Relaxed structures: Ge3SSeTe

In strained Ge3SSeTe, one Ge atom in 12 (next to 3 Se and 3 Te) was replaced by Li, Ag or Bi. All runs used one cell of 24 atoms, in which the atoms and the lattice normal to the strained plane relaxed.

Ge3SSeTe (Cm), under -1.5% of biaxial strain in the (11-20) plane, relaxed in PBE (GPAW):
{"group": "Cm", "cell": {"a": 6.841, "b": 4.032, "c": 10.264, "beta": 90.0}, "sites": [["Ge", "2a", 0.1679, 0.5, 0.3288], ["Ge", "2a", 0.3342, 0, 0.6599], ["Ge", "2a", 0.4975, 0.5, 0.9626], ["S", "2a", 0.1664, 0.5, 0.847], ["Se", "2a", 0.0006, 0, 0.5276], ["Te", "2a", 0.3334, 0, 0.1741]]}

Li substituting for Ge (next to 3 Se and 3 Te) in Ge3SSeTe (Cm), under -1.5% of biaxial strain in the (11-20) plane, 1 in 12, relaxed in PBE (GPAW):
24
Lattice="0 6.8408 3.9662 0 6.8408 -3.9662 -10.2639 0 3.9662" pbc="T T T"
S -1.588 5.728 -1.983
Ge -3.438 7.966 -1.983
S -1.6 2.246 0.039
Ge -3.502 4.57 -0.008
Se -4.878 6.817 -0.014
Ge -0.414 6.868 -0.022
S -1.6 9.087 -0.039
Se -4.871 3.415 1.983
Ge -0.425 3.406 1.983
Ge -6.952 5.659 1.983
S -1.658 5.716 1.983
Te -8.505 7.979 1.983
Ge -3.476 7.984 1.983
Se -4.908 10.302 1.983
Ge -0.077 10.272 1.983
Li -6.557 12.545 1.983
Ge -6.963 2.304 3.928
Te -8.494 11.432 3.91
Te -8.494 4.591 4.022
Ge -3.502 4.57 3.974
Se -4.878 6.817 3.98
Ge -0.414 6.868 3.988
Ge -6.963 9.145 4.004
Te -8.48 7.894 5.949

Ag substituting for Ge (next to 3 Se and 3 Te) in Ge3SSeTe (Cm), under -1.5% of biaxial strain in the (11-20) plane, 1 in 12, relaxed in PBE (GPAW):
24
Lattice="0 6.8408 4.0027 0 6.8408 -4.0027 -10.2639 0 4.0027" pbc="T T T"
S -1.575 5.733 -2.001
S -1.61 9.077 -0.091
Ge -3.487 4.571 0.004
Se -4.853 6.827 0.016
Ge -0.418 6.871 -0.028
S -1.61 2.236 0.091
Ge -3.404 1.154 2.001
Se -4.86 3.42 2.001
Ge -0.424 3.375 2.001
Ge -6.93 5.664 2.001
S -1.662 5.747 2.001
Ge -3.477 7.944 2.001
Te -8.501 7.986 2.001
Se -4.893 10.34 2.001
Ge -0.087 10.316 2.001
Ag -6.688 12.509 2.001
Ge -6.945 2.289 3.965
Te -8.518 4.559 4
Ge -3.487 4.571 3.999
Se -4.853 6.827 3.987
Ge -0.418 6.871 4.03
Ge -6.945 9.13 4.04
Te -8.518 11.4 4.006
Te -8.477 7.92 6.004

Bi substituting for Ge (next to 3 Se and 3 Te) in Ge3SSeTe (Cm), under -1.5% of biaxial strain in the (11-20) plane, 1 in 12, relaxed in PBE (GPAW):
24
Lattice="0 6.8408 4.1004 0 6.8408 -4.1004 -10.2639 0 4.1004" pbc="T T T"
S -1.603 5.746 -2.05
S -1.59 9.115 -0.1
Ge -3.464 4.544 0.046
Ge -0.416 6.842 -0.033
Se -4.788 6.861 0.046
S -1.59 2.274 0.1
Ge -3.408 1.174 2.05
Se -4.846 3.427 2.05
Ge -0.387 3.407 2.05
Ge -6.851 5.703 2.05
S -1.59 5.716 2.05
Ge -3.392 7.934 2.05
Te -8.476 7.995 2.05
Se -4.782 10.231 2.05
Ge -0.521 10.275 2.05
Bi -6.81 12.515 2.05
Te -8.547 4.525 3.982
Ge -6.897 2.26 4.095
Ge -3.464 4.544 4.054
Ge -0.416 6.842 4.133
Se -4.788 6.861 4.055
Ge -6.897 9.101 4.106
Te -8.547 11.366 4.218
Te -8.567 8.082 6.151
